Relaxed structures: Y2ZrPd9

One point defect at a time was put into Y2ZrPd9: Pd vacancy (site 2 of 4); Y interstitial; H interstitial. The perfect cell has 24 atoms. Its lattice was held, and the atoms relaxed.

Y2ZrPd9 (P4/mmm), relaxed in r2SCAN:
{"group": "P4/mmm", "cell": {"a": 4.054, "c": 12.227}, "sites": [["Pd", "1c", 0.5, 0.5, 0], ["Pd", "2e", 0, 0.5, 0.5], ["Pd", "2h", 0.5, 0.5, 0.3292], ["Pd", "4i", 0, 0.5, 0.1585], ["Y", "2g", 0, 0, 0.3326], ["Zr", "1a", 0, 0, 0]]}

Y2ZrPd9 (P4/mmm), relaxed in PBEsol:
{"group": "P4/mmm", "cell": {"a": 4.02, "c": 12.118}, "sites": [["Pd", "1c", 0.5, 0.5, 0], ["Pd", "2e", 0, 0.5, 0.5], ["Pd", "2h", 0.5, 0.5, 0.3294], ["Pd", "4i", 0, 0.5, 0.159], ["Y", "2g", 0, 0, 0.3325], ["Zr", "1a", 0, 0, 0]]}

A neutral Pd vacancy (site 2 of 4) in Y2ZrPd9 (P4/mmm), 24-atom cell, relaxed in r2SCAN:
{"group": "Fmmm", "cell": {"a": 8.108, "b": 8.108, "c": 24.454}, "sites": [["Pd", "4b", 0, 0, 0.5], ["Pd", "8c", 0, 0.25, 0.25], ["Pd", "8e", 0.25, 0.25, 0], ["Pd", "8i", 0, 0, 0.1701], ["Pd", "8i", 0, 0, 0.3296], ["Pd", "16j", 0.25, 0.25, 0.17], ["Pd", "16m", 0, 0.2441, 0.4149], ["Y", "16n", 0.2418, 0, 0.0822], ["Zr", "8d", 0.25, 0, 0.25]]}

A neutral Pd vacancy (site 2 of 4) in Y2ZrPd9 (P4/mmm), 24-atom cell, relaxed in PBEsol:
{"group": "Fmmm", "cell": {"a": 8.039, "b": 8.039, "c": 24.237}, "sites": [["Pd", "4b", 0, 0, 0.5], ["Pd", "8c", 0, 0.25, 0.25], ["Pd", "8e", 0.25, 0.25, 0], ["Pd", "8i", 0, 0, 0.1699], ["Pd", "8i", 0, 0, 0.3299], ["Pd", "16j", 0.25, 0.25, 0.1698], ["Pd", "16m", 0, 0.2433, 0.4149], ["Y", "16n", 0.241, 0, 0.082], ["Zr", "8d", 0.25, 0, 0.25]]}

A neutral Y interstitial in Y2ZrPd9 (P4/mmm), 24-atom cell, relaxed in r2SCAN:
{"group": "I4mm", "cell": {"a": 5.733, "c": 24.454}, "sites": [["Pd", "4b", 0, 0.5, 0.0071], ["Pd", "4b", 0, 0.5, 0.1646], ["Pd", "4b", 0, 0.5, 0.3383], ["Pd", "8c", 0.2286, 0.2286, 0.4319], ["Pd", "8c", 0.2302, 0.2302, 0.2435], ["Pd", "8c", 0.2497, 0.2497, 0.5838], ["Y", "2a", 0, 0, 0.1605], ["Y", "2a", 0, 0, 0.3364], ["Y", "2a", 0, 0, 0.6621], ["Y", "2a", 0, 0, 0.7887], ["Y", "2a", 0, 0, 0.8879], ["Zr", "2a", 0, 0, 0.0121], ["Zr", "2a", 0, 0, 0.5123]]}

A neutral Y interstitial in Y2ZrPd9 (P4/mmm), 24-atom cell, relaxed in PBEsol:
{"group": "I4mm", "cell": {"a": 5.685, "c": 24.237}, "sites": [["Pd", "4b", 0, 0.5, 0.0071], ["Pd", "4b", 0, 0.5, 0.1647], ["Pd", "4b", 0, 0.5, 0.3382], ["Pd", "8c", 0.2289, 0.2289, 0.4316], ["Pd", "8c", 0.2302, 0.2302, 0.2437], ["Pd", "8c", 0.2498, 0.2498, 0.5839], ["Y", "2a", 0, 0, 0.1607], ["Y", "2a", 0, 0, 0.3364], ["Y", "2a", 0, 0, 0.6625], ["Y", "2a", 0, 0, 0.7889], ["Y", "2a", 0, 0, 0.8873], ["Zr", "2a", 0, 0, 0.0116], ["Zr", "2a", 0, 0, 0.5123]]}

A neutral H interstitial in Y2ZrPd9 (P4/mmm), 24-atom cell, relaxed in r2SCAN:
{"group": "I4mm", "cell": {"a": 5.733, "c": 24.454}, "sites": [["H", "2a", 0, 0, 0.9176], ["Pd", "2a", 0, 0, 0.0096], ["Pd", "2a", 0, 0, 0.1732], ["Pd", "2a", 0, 0, 0.344], ["Pd", "2a", 0, 0, 0.5084], ["Pd", "2a", 0, 0, 0.6733], ["Pd", "2a", 0, 0, 0.8427], ["Pd", "8c", 0.2487, 0.2487, 0.4294], ["Pd", "8c", 0.2496, 0.2496, 0.5882], ["Pd", "8c", 0.2497, 0.2497, 0.2585], ["Y", "4b", 0, 0.5, 0.1752], ["Y", "4b", 0, 0.5, 0.3409], ["Zr", "4b", 0, 0.5, 0.0104]]}

A neutral H interstitial in Y2ZrPd9 (P4/mmm), 24-atom cell, relaxed in PBEsol:
{"group": "I4mm", "cell": {"a": 5.685, "c": 24.237}, "sites": [["H", "2a", 0, 0, 0.9194], ["Pd", "2a", 0, 0, 0.0094], ["Pd", "2a", 0, 0, 0.1733], ["Pd", "2a", 0, 0, 0.3438], ["Pd", "2a", 0, 0, 0.5086], ["Pd", "2a", 0, 0, 0.6733], ["Pd", "2a", 0, 0, 0.8425], ["Pd", "8c", 0.2483, 0.2483, 0.429], ["Pd", "8c", 0.2497, 0.2497, 0.2584], ["Pd", "8c", 0.2497, 0.2497, 0.5883], ["Y", "4b", 0, 0.5, 0.1751], ["Y", "4b", 0, 0.5, 0.3409], ["Zr", "4b", 0, 0.5, 0.0102]]}
